Crystal record: Zr2Ni2InSb (I-42d)

This crystal was derived from Ti2Ni2InSb (I-42d) by replacing Ti by Zr.

HSE06: hybrid DFT, gave the structure
PET-OMat-S: machine-learned potential, relaxed for itself
PBEsol: plane-wave DFT, relaxed for itself

Computing times, on virtual CPUs of a shared Intel Xeon server
Method | k-points | One run
HSE06 | 4×4×4 | 3.6 min on 4 CPUs
PBEsol | 6×6×6 | 2.4 min on 4 CPUs
r2SCAN | 6×6×6 | 2.2 min on 6 CPUs
r2SCAN+rVV10 | 6×6×6 | 2.9 min on 1 CPU
HSEsol | 3×3×3 | 4.1 min on 2 CPUs
PET-OMat-S | n/a | under 1 s on 1 CPU
One run is the wall time to compute the 12-atom cell from scratch, at fixed geometry with those k-points, plus any analysis of its bands, orbitals and charges, which differs between methods. Semilocal runs correct the energies, forces and stresses of HSE06 and HSEsol for a coarse k-mesh, and a single run's time leaves them out.

The properties listed below are for a state with no moment on Ni. Spin-orbit coupling is left out of the properties listed below, though the crystal holds Sb.

Property | Method and value
Band gap (eV) | HSE06 gives 0.58, PBEsol gives 0.44
Formation energy (eV/atom) | HSE06 gives −0.758, PET-OMat-S gives −0.609, PBEsol gives −0.678
Volume per atom (Å³) | HSE06 gives 18.85, PET-OMat-S gives 19.26, PBEsol gives 18.60
Bulk modulus (GPa) | PET-OMat-S gives 108
Harmonic-mean hole mass (m_e) | PBEsol gives 0.57

In HSE06 the gap is direct.

A sample of this composition has been made, with a cell that fits F-43m (He et al., 2022).

At 0 K, PET-OMat-S finds no imaginary vibration at the zone centre.

The crystal is tetragonal, I-42d (No. 122), with a = 6.088 Å, c = 12.202 Å. Its sites are Zr 8c (0, 0, 0.2461); Ni 8d (1/4, 0.239, 0.3750); In 4a (0, 0, 0); Sb 4b (0, 0, 1/2).